InScB2S6 (R-3)

InScB2S6 was modelled from LuScB2S6 (R-3; itself made from LuBO3 by substitution) by replacing Lu by In.

VASP relaxed the cell in r2SCAN, with PBE PAW potentials (B, S, Sc_sv, In_d), a 520 eV cutoff, Gaussian smearing of 0.02 eV. That geometry also served for the hybrid HSE06 (VASP). A copy was also relaxed with PBEsol (VASP).

Computing times, on virtual CPUs of a shared Intel Xeon server
Method | k-points | One run
r2SCAN (VASP) | 5×5×5 | 4.2 min on 2 CPUs
PBEsol (VASP) | 5×5×5 | 2.1 min on 1 CPU
revTPSS (VASP) | 5×5×5 | 1.7 min on 8 CPUs
HSE06 (VASP) | 3×3×3 | 4.8 min on 4 CPUs
One run is the wall time to compute the 10-atom cell from scratch, at fixed geometry with those k-points, plus any analysis of its bands, orbitals and charges, which differs between methods.

The formation energy's elemental references include the S8 molecule.

The crystal is trigonal (R-3). Its primitive cell in fractional coordinates:
a, b, c = 7.143, 7.143, 7.143 Å; α, β, γ = 49.6°, 49.6°, 49.6°
B 0.7494 0.7494 0.7494
B 0.2506 0.2506 0.2506
S 0.0558 0.4522 0.7407
S 0.4522 0.7407 0.0558
S 0.2593 0.9442 0.5478
S 0.9442 0.5478 0.2593
S 0.5478 0.2593 0.9442
S 0.7407 0.0558 0.4522
Sc 0.5 0.5 0.5
In 0 0 0

Sc has 6 S at 2.59 Å; In has 6 S at 2.64 Å; B has 3 S at 1.81 Å.

Band gap (eV): r2SCAN gives 1.62, HSE06 gives 2.20, PBEsol gives 1.24
Formation energy (eV/atom): r2SCAN gives −0.926, PBEsol gives −0.766
Volume per atom (Å³): r2SCAN gives 19.43, PBEsol gives 18.97
Harmonic-mean electron mass (m_e): r2SCAN gives 0.797, PBEsol gives 0.784
Harmonic-mean hole mass (m_e): r2SCAN gives 0.66, PBEsol gives 0.61

In r2SCAN the gap is indirect; the valence edge is mainly S p; the conduction edge is mainly In s and S p.

At 0 K, the machine-learned potential PET-OMat-S+D3(BJ) finds no imaginary vibration in a supercell of 80 atoms.